Relaxed structures: Sb2SeTe2

In Sb2SeTe2, every Sb atom was replaced by Sc or Ga. Each began in the structure of Sb2SeTe2, and the atoms and the lattice relaxed within its symmetry.

Sb2SeTe2 (R-3m), relaxed in rVV10 (our DFT code):
{"group": "R-3m", "cell": {"a": 4.296, "c": 30.26}, "sites": [["Sb", "6c", 0, 0, 0.3936], ["Se", "3a", 0, 0, 0], ["Te", "6c", 0, 0, 0.215]]}

Sb2SeTe2 (R-3m), relaxed in LDA (VASP):
{"group": "R-3m", "cell": {"a": 4.169, "c": 28.987}, "sites": [["Sb", "6c", 0, 0, 0.3936], ["Se", "3a", 0, 0, 0], ["Te", "6c", 0, 0, 0.213]]}

Sc2SeTe2 (R-3m), relaxed in rVV10 (our DFT code):
{"group": "R-3m", "cell": {"a": 4.033, "c": 29.862}, "sites": [["Sc", "6c", 0, 0, 0.3909], ["Se", "3a", 0, 0, 0], ["Te", "6c", 0, 0, 0.2209]]}

Sc2SeTe2 (R-3m), relaxed in LDA (VASP):
{"group": "R-3m", "cell": {"a": 3.882, "c": 28.662}, "sites": [["Sc", "6c", 0, 0, 0.3902], ["Se", "3a", 0, 0, 0], ["Te", "6c", 0, 0, 0.2184]]}

Sc2SeTe2 (R-3m), relaxed in r2SCAN+rVV10 (VASP):
{"group": "R-3m", "cell": {"a": 4.002, "c": 29.847}, "sites": [["Sc", "6c", 0, 0, 0.3904], ["Se", "3a", 0, 0, 0], ["Te", "6c", 0, 0, 0.222]]}

Ga2SeTe2 (R-3m), unstable to distortion according to a learned potential, relaxed in rVV10 (our DFT code):
{"group": "R-3m", "cell": {"a": 4.078, "c": 27.449}, "sites": [["Ga", "6c", 0, 0, 0.396], ["Se", "3a", 0, 0, 0], ["Te", "6c", 0, 0, 0.2178]]}

Ga2SeTe2 (R-3m), unstable to distortion according to a learned potential, relaxed in LDA (VASP):
{"group": "R-3m", "cell": {"a": 3.923, "c": 26.403}, "sites": [["Ga", "6c", 0, 0, 0.395], ["Se", "3a", 0, 0, 0], ["Te", "6c", 0, 0, 0.2168]]}

Ga2SeTe2 (R-3m), unstable to distortion according to a learned potential, relaxed in r2SCAN+rVV10 (VASP) (doubtful: it relaxed to a cell whose proportions differ from the given one's by over 8%):
{"group": "R-3m", "cell": {"a": 3.881, "c": 29.348}, "sites": [["Ga", "6c", 0, 0, 0.3913], ["Se", "3a", 0, 0, 0], ["Te", "6c", 0, 0, 0.2244]]}

Ga2SeTe2 (R-3m), held on the lattice of Sb2SeTe2, relaxed in rVV10 (our DFT code):
{"group": "R-3m", "cell": {"a": 4.297, "c": 30.163}, "sites": [["Ga", "6c", 0, 0, 0.3927], ["Se", "3a", 0, 0, 0], ["Te", "6c", 0, 0, 0.2289]]}

Ga2SeTe2 (R-3m), held on the lattice of Sb2SeTe2, relaxed in LDA (VASP):
{"group": "R-3m", "cell": {"a": 4.169, "c": 28.986}, "sites": [["Ga", "6c", 0, 0, 0.3916], ["Se", "3a", 0, 0, 0], ["Te", "6c", 0, 0, 0.2299]]}

Ga2SeTe2 (R-3m), held on the lattice of Sb2SeTe2, relaxed in r2SCAN+rVV10 (VASP):
{"group": "R-3m", "cell": {"a": 4.204, "c": 30.435}, "sites": [["Ga", "6c", 0, 0, 0.3905], ["Se", "3a", 0, 0, 0], ["Te", "6c", 0, 0, 0.2334]]}
